Monoclinic NaInS2 from first principles

The starting structure is a calculated one from the Alexandria database (agm003613928).

r2SCAN: meta-GGA DFT (VASP), gave the structure
HSE06: hybrid DFT (VASP), at the r2SCAN geometry

Computing times, on virtual CPUs of a shared Intel Xeon server
Method | k-points | One run
r2SCAN (VASP) | 8×8×4 | not given
TASK (GPAW) | 8×8×4 | 1.7 min on 2 CPUs
MS2 (GPAW) | 8×8×4 | 3.4 min on 2 CPUs
HSE06 (VASP) | 5×5×3 | not given
DD-r2SCANH (VASP) | 5×5×3 | not given
One run is the wall time to compute the 4-atom cell from scratch, at fixed geometry with those k-points, plus any analysis of its bands, orbitals and charges, which differs between methods. One run of DD-r2SCANH (VASP) leaves out the run for its permittivity.

The formation energy's elemental references include the S8 molecule. A mobility here is the drift mobility that phonons alone allow, with no impurities, defects or alloy disorder; a Hall mobility can be 0.6 to 2 times that. It is from the Boltzmann equation at the r2SCAN geometry, with bands fitted to a separate HSE06 run and spin–orbit coupling added. The phonons and couplings are PBEsol's, as the program for them takes no meta-GGA. The phonons are adjusted to match the speeds of sound and zone-centre vibrations of r2SCAN (VASP), and PBEsol's permittivity is lowered by a rule tuned to measured ones. In tests with r2SCAN the mobility was 0.7 to 1.2 times the highest measured one for the purest crystals (Si, Ge, GaAs and InP). Across 33 crystals this ratio was typically 1.3, as it was with PBEsol, and between 0.8 and 5 in four cases out of five. A change of under about 10% can be numerical.

The crystal is monoclinic (C2). Its primitive cell in POSCAR format:
NaInS2
1.0
3.1835 -2.1806 -0.0073
3.1835 2.1806 -0.0073
-1.3925 0 6.6343
Na S In
1 2 1
Direct
0.9931 0.0069 0
0.661 0.7432 0.2632
0.2568 0.339 0.7368
0.6974 0.3026 0.5

Method | Band gap (eV) | Formation energy (eV/atom) | Volume per atom (Å³) | Electron mobility at 300 K (mean over directions), in cm²/(V s)
r2SCAN | 2.19 | −1.055 | 23.02 | 122
HSE06 | 2.73 | n/a | n/a | n/a

In r2SCAN the gap is direct; the valence edge is mainly S p; the conduction edge is mainly In s and S s. Local-orbital LDA in the program GPAW disagrees on the band gap, giving 1.34 eV. LDA in the program GPAW disagrees on the band gap, giving 1.37 eV. RevTPSS in the program VASP has no result, as its relaxation didn't settle in 14 steps.

A sample of this composition has been made, with a cell that fits R-3m (quoted by Hossain et al., 2020).

At 0 K, r2SCAN finds no imaginary vibration at the zone centre.